Computed properties of PbCdSTe (Pmm2)

PbCdSTe was derived from PbSnSTe (Pmm2; itself made from PbS by substitution) by replacing Sn by Cd.

Structure relaxed by PBEsol in a DFT program. Relaxed separately: the machine-learned potential PET-OMAD-S.

Computing times, on virtual CPUs of a shared Intel Xeon (Granite Rapids) server
Method | k-points | One run
PBEsol | 9×6×9 | 93 s on 1 CPU
PET-OMAD-S | n/a | under 1 s on 1 CPU
One run is the wall time to compute the 4-atom cell from scratch, at fixed geometry with those k-points, plus any analysis of its bands, orbitals and charges, which differs between methods.

A machine-learned potential finds that this structure, once disturbed, distorts and gains at least 60 meV per atom. The relaxed crystal lies within 0.1 Å of the higher symmetry P4/mmm. In a test of crystals so near a higher symmetry, about one in twenty had stopped over 1 meV per atom short of its minimum. The density of states is a broadened average over interpolated bands, and can be 20% or more from the value at the Fermi level itself. The orbitals' densities at the program's own Fermi level add up to more than the PBEsol density of states. Two such values in three are over 10% too low, and some by half. The formation energy's elemental references include the S8 molecule. The Fermi velocity is from interpolated bands, which at times puts it 10 to 20% too low.

Property | Method and value
Formation energy (eV/atom) | PBEsol gives −0.353, PET-OMAD-S gives −0.351
Volume per atom (Å³) | PBEsol gives 26.55, PET-OMAD-S gives 26.70
Density of states at E_F (states/eV per atom) | PBEsol gives 0.21
Highest phonon at Γ (cm⁻¹) | PBEsol gives 123, PET-OMAD-S gives 120
Mean Fermi velocity (10⁵ m/s) | PBEsol gives 5.7

It has no band gap in PBEsol.

At 0 K, PBEsol finds it unstable, with imaginary vibration at the zone centre (down to 90i cm⁻¹).

The crystal is orthorhombic (Pmm2). Its primitive cell in fractional coordinates:
a, b, c = 4.161, 6.136, 4.16 Å; α, β, γ = 90°, 90°, 90°
S 0 0.5 0.2494
Cd 0 0 0.2492
Te 0.5 0 0.749
Pb 0.5 0.5 0.7525